Crystal record: LiReSbBi (I4/mmm)

This crystal was built from CaReSbBi (I4/mmm; itself made from BaMnSb2 by substitution) by replacing Ca by Li.

How was it computed?
Structure relaxed by PBEsol in the program VASP. Also run on that structure: r2SCAN (VASP). Relaxed separately: the machine-learned potential MACE-MPA-0.

Computing times, on virtual CPUs of a shared server
Method | k-points | One run
PBEsol (VASP) | 8×8×8 | 72 s on 16 CPUs
r2SCAN (VASP) | 8×8×8 | 15 min on 2 CPUs
MACE-MPA-0 | n/a | under 1 s on 1 CPU
One run is the wall time to compute the 8-atom cell from scratch, at fixed geometry with those k-points, plus any analysis of its bands, orbitals and charges, which differs between methods.

A machine-learned potential finds that this structure, once disturbed, distorts and gains at least 138 meV per atom. The density of states is a broadened average over interpolated bands, and can be 20% or more from the value at the Fermi level itself. The spins were started parallel, and another order may lie lower.

What does the calculation predict?
Property | PBEsol | MACE-MPA-0 | r2SCAN
Formation energy (eV/atom) | 0.284 | 0.304 | n/a
Spin moment per atom (μB) | 0.04 | n/a | 0.13
Volume per atom (Å³) | 21.35 | 22.25 | n/a
Density of states at E_F (states/eV per atom) | 0.73 | n/a | 0.48

It has no band gap in PBEsol, and the states at the Fermi level are mainly Re d.

What is known of its stability?
At 0 K, MACE-MPA-0 finds it unstable, with imaginary vibration at the zone centre (down to 101i cm⁻¹). In PBEsol it is unstable against its elements.

Where are the atoms?
The crystal is tetragonal (I4/mmm). Its primitive cell in extended XYZ format, in Å:
8
Lattice="0 -4.0571 0 -4.0571 0 0 2.0285 -2.0285 -10.3763" pbc="T T T"
Li 0 -4.057 -2.717
Li -2.029 -2.029 -7.66
Sb -2.029 0 0
Sb 0 -2.029 0
Re 0 -2.029 -5.188
Re -2.029 -4.057 -5.188
Bi 0 -4.057 -7.16
Bi -2.029 -2.029 -3.216